Relaxed structures: YGe

In YGe, one Ge atom in 16 was replaced by Al, In or Sb. All runs used one cell of 32 atoms, in which the atoms and the lattice relaxed.

YGe (Pnma), relaxed in r2SCAN:
{"group": "Pnma", "cell": {"a": 7.963, "b": 3.944, "c": 5.783}, "sites": [["Ge", "4c", 0.0413, 0.75, 0.1426], ["Y", "4c", 0.1803, 0.75, 0.6188]]}

YGe (Pnma), relaxed in PBEsol:
{"group": "Pnma", "cell": {"a": 7.878, "b": 3.904, "c": 5.721}, "sites": [["Ge", "4c", 0.0409, 0.75, 0.1429], ["Y", "4c", 0.1806, 0.75, 0.6188]]}

Al substituting for Ge in YGe (Pnma), 1 in 16, relaxed in r2SCAN:
32
Lattice="0.0006 7.896 5.7904 0.0006 -7.896 5.7904 7.9898 0 5.7912" pbc="T T T"
Y 2.577 -1.003 3.583
Al 0.305 0.987 3.648
Ge 0.328 -2.948 3.72
Ge 4.333 0.987 4.979
Y 1.451 -6.909 6.462
Y 1.43 -2.949 6.476
Y 1.447 0.987 6.489
Y 1.43 4.923 6.476
Ge 3.665 -4.931 6.608
Ge 3.668 -0.993 6.619
Ge 3.668 2.967 6.619
Ge 7.671 -0.965 7.886
Ge 7.671 2.939 7.886
Y 5.446 -2.962 7.994
Y 5.422 0.987 7.999
Y 5.446 4.936 7.994
Y 2.578 -4.919 9.373
Y 2.548 -0.99 9.375
Y 2.548 2.964 9.375
Ge 0.328 -2.974 9.51
Ge 0.323 0.987 9.514
Ge 4.329 -2.958 10.753
Ge 4.323 0.987 10.752
Ge 4.329 4.932 10.753
Y 6.553 -4.931 10.896
Y 6.537 -1 10.911
Y 6.537 2.974 10.911
Y 6.553 6.905 10.896
Ge 3.666 -0.991 12.399
Ge 7.656 -0.984 13.652
Ge 7.656 2.958 13.652
Y 5.435 0.987 13.791

Al substituting for Ge in YGe (Pnma), 1 in 16, relaxed in PBEsol:
32
Lattice="0.0009 7.8227 5.7298 0.0009 -7.8227 5.7298 7.9018 0 5.7311" pbc="T T T"
Y 2.548 -0.997 3.545
Al 0.303 0.978 3.627
Ge 0.322 -2.923 3.681
Ge 4.28 0.978 4.923
Y 1.435 -6.845 6.393
Y 1.417 -2.924 6.408
Y 1.437 0.978 6.427
Y 1.417 4.879 6.408
Ge 3.626 -4.887 6.541
Ge 3.631 -0.985 6.55
Ge 3.631 2.94 6.55
Ge 7.588 -0.959 7.799
Ge 7.588 2.915 7.799
Y 5.388 -2.935 7.91
Y 5.364 0.978 7.913
Y 5.388 4.89 7.91
Y 2.549 -4.87 9.275
Y 2.52 -0.98 9.278
Y 2.52 2.936 9.278
Ge 0.323 -2.944 9.41
Ge 0.317 0.978 9.414
Ge 4.279 -2.931 10.639
Ge 4.277 0.978 10.637
Ge 4.279 4.887 10.639
Y 6.477 -4.885 10.782
Y 6.463 -0.994 10.798
Y 6.463 2.95 10.798
Y 6.477 6.841 10.782
Ge 3.627 -0.98 12.271
Ge 7.576 -0.974 13.511
Ge 7.576 2.929 13.511
Y 5.376 0.978 13.646

In substituting for Ge in YGe (Pnma), 1 in 16, relaxed in r2SCAN:
32
Lattice="0.0028 7.9303 5.8055 0.0028 -7.9303 5.8055 8.0067 0 5.8093" pbc="T T T"
Y 2.613 -1.044 3.588
Ge 0.329 -2.966 3.726
In 0.336 0.991 3.734
Ge 4.341 0.991 4.994
Y 1.449 -6.939 6.471
Y 1.44 -2.957 6.488
Y 1.44 4.939 6.488
Ge 3.668 -4.958 6.627
Ge 3.68 -0.996 6.639
Y 1.479 0.991 6.566
Ge 3.68 2.979 6.639
Ge 7.669 -1.023 7.858
Ge 7.669 3.006 7.858
Y 5.452 -2.981 8.016
Y 5.436 0.991 8.009
Y 5.452 4.964 8.016
Y 2.615 -4.904 9.393
Y 2.559 -0.993 9.406
Y 2.559 2.975 9.406
Ge 0.331 -2.982 9.532
Ge 0.325 0.991 9.537
Ge 4.339 -2.97 10.783
Ge 4.34 0.991 10.778
Ge 4.339 4.953 10.783
Y 6.562 -4.953 10.915
Y 6.562 6.935 10.915
Y 6.53 -1.037 10.958
Y 6.53 3.019 10.958
Ge 3.671 -0.99 12.432
Ge 7.677 -0.986 13.692
Ge 7.677 2.968 13.692
Y 5.45 0.991 13.828

In substituting for Ge in YGe (Pnma), 1 in 16, relaxed in PBEsol:
32
Lattice="0.0027 7.8556 5.744 0.0027 -7.8556 5.744 7.9167 0 5.7477" pbc="T T T"
Y 2.58 -1.035 3.549
Ge 0.322 -2.941 3.686
In 0.33 0.982 3.704
Ge 4.285 0.982 4.934
Y 1.432 -6.874 6.403
Y 1.427 -2.93 6.418
Y 1.427 4.894 6.418
Y 1.468 0.982 6.499
Ge 3.628 -4.913 6.557
Ge 3.643 -0.988 6.569
Ge 3.643 2.952 6.569
Ge 7.585 -1.015 7.772
Ge 7.585 2.979 7.772
Y 5.391 -2.955 7.932
Y 5.377 0.982 7.922
Y 5.391 4.919 7.932
Y 2.583 -4.856 9.293
Y 2.53 -0.983 9.307
Y 2.53 2.947 9.307
Ge 0.325 -2.951 9.43
Ge 0.318 0.982 9.436
Ge 4.286 -2.943 10.67
Ge 4.295 0.982 10.661
Ge 4.286 4.907 10.67
Y 6.484 -4.906 10.799
Y 6.456 -1.03 10.842
Y 6.456 2.994 10.842
Y 6.484 6.87 10.799
Ge 3.631 -0.978 12.301
Ge 7.595 -0.976 13.549
Ge 7.595 2.94 13.549
Y 5.389 0.982 13.679

Sb substituting for Ge in YGe (Pnma), 1 in 16, relaxed in r2SCAN:
32
Lattice="0.0052 7.948 5.807 0.0052 -7.948 5.807 7.9782 0 5.8141" pbc="T T T"
Y 2.594 -1.049 3.597
Ge 0.327 -2.992 3.723
Sb 0.364 0.993 3.806
Ge 4.314 0.993 4.981
Y 1.428 -6.954 6.506
Y 1.454 -2.973 6.493
Y 1.454 4.96 6.493
Ge 3.651 -4.977 6.64
Y 1.493 0.993 6.596
Ge 3.675 -0.995 6.65
Ge 3.675 2.982 6.65
Ge 7.614 -1.096 7.787
Y 5.418 -2.996 8.023
Y 5.446 0.993 8.009
Y 5.418 4.983 8.023
Y 2.599 -4.912 9.404
Y 2.562 -0.991 9.416
Y 2.562 2.978 9.416
Ge 0.332 -2.969 9.53
Ge 0.339 0.993 9.546
Ge 4.324 -2.977 10.792
Ge 4.338 0.993 10.785
Ge 4.324 4.964 10.792
Y 6.53 -4.966 10.905
Y 6.53 6.953 10.905
Y 6.512 -1.036 10.951
Y 6.512 3.023 10.951
Ge 3.656 -0.984 12.447
Ge 7.619 -4.865 13.594
Ge 7.661 -0.986 13.708
Ge 7.661 2.973 13.708
Y 5.436 0.993 13.83

Sb substituting for Ge in YGe (Pnma), 1 in 16, relaxed in PBEsol:
32
Lattice="0.004 7.8677 5.7449 0.004 -7.8677 5.7449 7.887 0 5.7504" pbc="T T T"
Y 2.562 -1.038 3.556
Ge 0.321 -2.961 3.686
Sb 0.352 0.983 3.754
Ge 4.259 0.983 4.924
Y 1.414 -6.884 6.433
Y 1.437 -2.937 6.423
Y 1.437 4.904 6.423
Y 1.474 0.983 6.521
Ge 3.611 -4.925 6.567
Ge 3.636 -0.985 6.579
Ge 3.636 2.952 6.579
Ge 7.533 -1.079 7.709
Y 5.356 -2.967 7.939
Y 5.383 0.983 7.923
Y 5.356 4.934 7.939
Y 2.566 -4.863 9.301
Y 2.53 -0.982 9.314
Y 2.53 2.949 9.314
Ge 0.325 -2.94 9.431
Ge 0.331 0.983 9.446
Ge 4.27 -2.948 10.679
Ge 4.285 0.983 10.667
Ge 4.27 4.915 10.679
Y 6.453 -4.918 10.788
Y 6.438 -1.028 10.834
Y 6.438 2.995 10.834
Y 6.453 6.885 10.788
Ge 3.615 -0.976 12.312
Ge 7.537 -4.822 13.454
Ge 7.574 -0.976 13.557
Ge 7.574 2.943 13.557
Y 5.372 0.983 13.679
